Relaxed structures: Si5C4Ge

One point defect at a time was put into Si5C4Ge: C vacancy (site 1 of 2); Ge-on-Si antisite (next to 3 C). The perfect cell has 30 atoms. Its lattice was held, and the atoms relaxed.

Si5C4Ge (started in Cm), relaxed in PBEsol (GPAW) (doubtful: it relaxed to a cell whose proportions differ from the given one's by over 8%):
{"group": "Imm2", "cell": {"a": 3.088, "b": 16.736, "c": 4.593}, "sites": [["C", "4d", 0, 0.2074, 0.992], ["C", "4d", 0, 0.3877, 0.9941], ["Ge", "2a", 0, 0, 0.9817], ["Si", "2b", 0, 0.5, 0.8691], ["Si", "4d", 0, 0.1207, 0.7292], ["Si", "4d", 0, 0.2982, 0.7349]]}

A neutral C vacancy (site 1 of 2) in Si5C4Ge (Cm), 30-atom cell, relaxed in r2SCAN (VASP):
29
Lattice="-3.1589 0 -4.5918 -6.3178 0 4.5918 -1.5795 8.2181 -2.2959" pbc="T T T"
Si -6.35 8.205 -5.376
C -6.318 6.394 -4.629
C -3.168 6.445 -4.605
Si -4.745 3.284 -3.559
Si -7.86 6.276 -3.509
Si -4.76 6.278 -3.541
C -4.703 1.777 -2.372
C -1.644 1.778 -2.344
C -4.745 4.801 -2.349
C -7.885 4.878 -2.28
Si -6.3 1.924 -1.357
Si -3.187 1.922 -1.255
Si -9.487 4.931 -1.221
Si -6.302 4.881 -1.187
Si -3.176 4.882 -1.227
C -9.487 3.408 -0.082
Ge -3.388 0.009 0.029
Ge -6.053 0.08 0.033
C -6.33 3.356 -0.044
C -3.187 3.374 -0.033
C -6.281 6.334 0.037
Si -7.92 3.289 1.033
Si -7.89 6.257 1.046
Si -4.776 3.291 1.221
Si -7.858 0.011 1.502
Si -4.671 0.059 2.109
C -7.913 4.806 2.255
Si -6.313 2.001 3.155
Ge -6.304 0.07 4.461

A neutral C vacancy (site 1 of 2) in Si5C4Ge (Cm), 30-atom cell, relaxed in PBEsol (GPAW) (doubtful: it relaxed to a cell whose proportions differ from the given one's by over 8%):
29
Lattice="-3.0881 0 -4.5929 -6.1761 0 4.5929 -1.544 8.3679 -2.2965" pbc="T T T"
Si -6.177 8.361 -5.335
C -6.167 6.493 -4.653
Si -4.651 3.351 -3.547
Si -7.686 6.362 -3.525
Si -4.643 6.369 -3.541
C -4.626 1.829 -2.376
C -4.64 4.878 -2.356
C -1.59 1.846 -2.338
C -7.712 4.955 -2.29
Ge -4.841 8.363 -2.309
Si -6.211 1.983 -1.328
Si -3.126 1.976 -1.24
Si -6.163 4.946 -1.197
Si -9.279 5.036 -1.213
Si -3.113 4.959 -1.216
Si -6.101 8.321 -0.2
C -9.282 3.504 -0.075
Ge -5.93 0.059 -0.02
C -6.192 3.42 -0.042
C -3.147 3.429 -0.01
C -6.148 6.395 0.006
C -9.263 6.56 -0.024
Si -7.749 3.366 1.05
Si -7.711 6.354 1.059
Si -4.712 3.374 1.219
Si -7.662 0.028 1.581
C -7.74 4.889 2.263
Si -6.115 2.14 3.152
Ge -6.1 0.107 4.409

A neutral Ge-on-Si antisite (next to 3 C) in Si5C4Ge (Cm), 30-atom cell, relaxed in r2SCAN (VASP):
30
Lattice="-3.1589 0 -4.5918 -6.3178 0 4.5918 -1.5795 8.2181 -2.2959" pbc="T T T"
C -6.319 6.388 -4.602
C -3.212 6.407 -4.643
Si -4.748 6.256 -3.55
Si -4.737 3.307 -3.511
Si -7.885 6.262 -3.542
Si -4.77 -0.001 -2.967
C -4.742 1.826 -2.299
C -7.898 4.822 -2.321
C -4.734 4.816 -2.33
C -1.582 4.757 -2.283
Si -3.158 1.957 -1.252
Si -6.317 1.963 -1.24
Si -9.479 4.897 -1.212
Si -6.31 4.911 -1.221
Si -3.164 4.891 -1.207
Ge -6.307 0.002 -0.052
Ge -3.149 -0.001 -0.072
Ge -0.027 0.051 -0.018
C -9.471 3.396 -0.023
C -6.318 3.405 -0.023
C -3.163 3.388 -0.02
C -6.263 6.414 -0.046
Si -7.897 3.298 1.084
Si -4.738 3.31 1.085
Ge -7.897 6.284 1.071
Si -7.895 0.002 1.587
Si -4.711 0.011 1.591
C -7.896 1.811 2.284
C -4.735 1.821 2.291
Si -6.319 1.965 3.337

A neutral Ge-on-Si antisite (next to 3 C) in Si5C4Ge (Cm), 30-atom cell, relaxed in PBEsol (GPAW) (doubtful: it relaxed to a cell whose proportions differ from the given one's by over 8%):
30
Lattice="-3.0881 0 -4.5929 -6.1761 0 4.5929 -1.544 8.3679 -2.2965" pbc="T T T"
C -6.202 6.444 -4.639
Si -4.651 6.322 -3.599
Si -4.643 3.381 -3.533
Si -7.689 6.338 -3.493
Si -4.866 0.002 -2.769
Ge -4.616 8.367 -2.53
C -4.637 4.905 -2.358
C -4.657 1.923 -2.335
C -1.554 4.84 -2.309
C -7.706 4.88 -2.309
Si -3.096 2.042 -1.297
Si -6.154 2.033 -1.19
Si -9.267 4.97 -1.226
Si -6.157 5.003 -1.204
Si -3.107 4.969 -1.227
C -9.314 6.508 -0.106
Ge -6.01 0.001 -0.016
Ge -0.201 0.055 0.012
C -9.267 3.461 -0.047
C -6.162 3.495 -0.011
C -3.101 3.451 -0.047
C -6.101 6.514 -0.028
Si -7.723 3.374 1.068
Si -4.621 3.365 1.102
Ge -7.734 6.408 1.077
Si -7.737 0.002 1.567
Si -4.357 0.008 1.752
C -7.719 1.861 2.231
C -4.607 1.865 2.309
Si -6.19 1.997 3.337
